Relaxed structures: AgO

Biaxial strain was applied to AgO in the (001) plane. Positive strain is tensile. The atoms and the rest of the lattice relaxed, so that the only stress is the imposed one.

AgO (P42/mmc), relaxed in PBEsol (VASP):
{"group": "P4_2/mmc", "cell": {"a": 3.227, "c": 5.477}, "sites": [["Ag", "2d", 0, 0.5, 0.5], ["O", "2e", 0, 0, 0.25]]}

AgO (P42/mmc), relaxed in PBE (CP2K):
{"group": "P4_2/mmc", "cell": {"a": 3.302, "c": 5.602}, "sites": [["Ag", "2d", 0, 0.5, 0.5], ["O", "2e", 0, 0, 0.25]]}

AgO (P42/mmc), -1.6% biaxial strain in the (001) plane, relaxed in PBEsol (VASP):
{"group": "P4_2/mmc", "cell": {"a": 3.175, "c": 5.572}, "sites": [["Ag", "2d", 0, 0.5, 0.5], ["O", "2e", 0, 0, 0.25]]}

AgO (P42/mmc), -1.6% biaxial strain in the (001) plane, relaxed in r2SCAN (VASP):
{"group": "P4_2/mmc", "cell": {"a": 3.183, "c": 5.641}, "sites": [["Ag", "2d", 0, 0.5, 0.5], ["O", "2e", 0, 0, 0.25]]}

AgO (P42/mmc), -1.6% biaxial strain in the (001) plane, relaxed in PBE (CP2K):
{"group": "P4_2/mmc", "cell": {"a": 3.249, "c": 5.692}, "sites": [["Ag", "2d", 0, 0.5, 0.5], ["O", "2e", 0, 0, 0.25]]}

AgO (P42/mmc), -0.8% biaxial strain in the (001) plane, relaxed in PBEsol (VASP):
{"group": "P4_2/mmc", "cell": {"a": 3.201, "c": 5.524}, "sites": [["Ag", "2d", 0, 0.5, 0.5], ["O", "2e", 0, 0, 0.25]]}

AgO (P42/mmc), -0.8% biaxial strain in the (001) plane, relaxed in r2SCAN (VASP):
{"group": "P4_2/mmc", "cell": {"a": 3.209, "c": 5.594}, "sites": [["Ag", "2d", 0, 0.5, 0.5], ["O", "2e", 0, 0, 0.25]]}

AgO (P42/mmc), -0.8% biaxial strain in the (001) plane, relaxed in PBE (CP2K):
{"group": "P4_2/mmc", "cell": {"a": 3.275, "c": 5.647}, "sites": [["Ag", "2d", 0, 0.5, 0.5], ["O", "2e", 0, 0, 0.25]]}

AgO (P42/mmc), +0.8% biaxial strain in the (001) plane, relaxed in PBEsol (VASP):
{"group": "P4_2/mmc", "cell": {"a": 3.252, "c": 5.432}, "sites": [["Ag", "2d", 0, 0.5, 0.5], ["O", "2e", 0, 0, 0.25]]}

AgO (P42/mmc), +0.8% biaxial strain in the (001) plane, relaxed in r2SCAN (VASP):
{"group": "P4_2/mmc", "cell": {"a": 3.261, "c": 5.504}, "sites": [["Ag", "2d", 0, 0.5, 0.5], ["O", "2e", 0, 0, 0.25]]}

AgO (P42/mmc), +0.8% biaxial strain in the (001) plane, relaxed in PBE (CP2K):
{"group": "P4_2/mmc", "cell": {"a": 3.328, "c": 5.559}, "sites": [["Ag", "2d", 0, 0.5, 0.5], ["O", "2e", 0, 0, 0.25]]}

AgO (P42/mmc), +1.6% biaxial strain in the (001) plane, relaxed in PBEsol (VASP):
{"group": "P4_2/mmc", "cell": {"a": 3.278, "c": 5.388}, "sites": [["Ag", "2d", 0, 0.5, 0.5], ["O", "2e", 0, 0, 0.25]]}

AgO (P42/mmc), +1.6% biaxial strain in the (001) plane, relaxed in r2SCAN (VASP):
{"group": "P4_2/mmc", "cell": {"a": 3.287, "c": 5.46}, "sites": [["Ag", "2d", 0, 0.5, 0.5], ["O", "2e", 0, 0, 0.25]]}

AgO (P42/mmc), +1.6% biaxial strain in the (001) plane, relaxed in PBE (CP2K):
{"group": "P4_2/mmc", "cell": {"a": 3.355, "c": 5.518}, "sites": [["Ag", "2d", 0, 0.5, 0.5], ["O", "2e", 0, 0, 0.25]]}

AgO (P42/mmc), +1.6% biaxial strain in the (001) plane, other dimensions held, relaxed in PBEsol (VASP):
{"group": "P4_2/mmc", "cell": {"a": 3.278, "c": 5.477}, "sites": [["Ag", "2d", 0, 0.5, 0.5], ["O", "2e", 0, 0, 0.25]]}

AgO (P42/mmc), +1.6% biaxial strain in the (001) plane, other dimensions held, relaxed in r2SCAN (VASP):
{"group": "P4_2/mmc", "cell": {"a": 3.287, "c": 5.548}, "sites": [["Ag", "2d", 0, 0.5, 0.5], ["O", "2e", 0, 0, 0.25]]}

AgO (P42/mmc), +1.6% biaxial strain in the (001) plane, other dimensions held, relaxed in PBE (CP2K):
{"group": "P4_2/mmc", "cell": {"a": 3.355, "c": 5.602}, "sites": [["Ag", "2d", 0, 0.5, 0.5], ["O", "2e", 0, 0, 0.25]]}
